Trigonal Sr2LaIrO6 from first principles

This crystal was modelled from Ba2LaIrO6 (R-3) by replacing Ba by Sr.

The geometry is from PBE (VASP, 520 eV cutoff) under symmetry constraints. Values from the machine-learned potential MACE-MPA-0 follow a separate relaxation.

Computing times, on virtual CPUs of a shared server
Method | k-points | One run
PBE (VASP) | 6×6×6 | 3.1 min on 4 CPUs
MACE-MPA-0 | n/a | under 1 s on 1 CPU
One run is the wall time to compute the 10-atom cell from scratch, at fixed geometry with those k-points, plus any analysis of its bands, orbitals and charges, which differs between methods.

The density of states is a broadened average over interpolated bands, and can be 20% or more from the value at the Fermi level itself. PBE often misses the gap of magnetic compounds like this one. The spins were started parallel, and another order may lie lower.

The crystal is trigonal (R-3). Its primitive cell in fractional coordinates:
a, b, c = 5.897, 5.897, 5.897 Å; α, β, γ = 62.12°, 62.12°, 62.12°
O 0.1891 0.3552 0.7136
O 0.7136 0.1891 0.3552
O 0.3552 0.7136 0.1891
O 0.8109 0.6448 0.2864
O 0.2864 0.8109 0.6448
O 0.6448 0.2864 0.8109
Sr 0.264 0.264 0.264
Sr 0.736 0.736 0.736
La 0 0 0
Ir 0.5 0.5 0.5

Formation energy (eV/atom): PBE gives −2.298, MACE-MPA-0 gives −2.443
Spin moment per atom (μB): PBE gives 0.20
Volume per atom (Å³): PBE gives 15.19, MACE-MPA-0 gives 15.17
Bulk modulus (GPa): MACE-MPA-0 gives 115
Density of states at E_F (states/eV per atom): PBE gives 0.37

It has no band gap in PBE, and the states at the Fermi level are mainly Ir d and O p.

At 0 K, MACE-MPA-0 finds no imaginary vibration in a supercell of 80 atoms.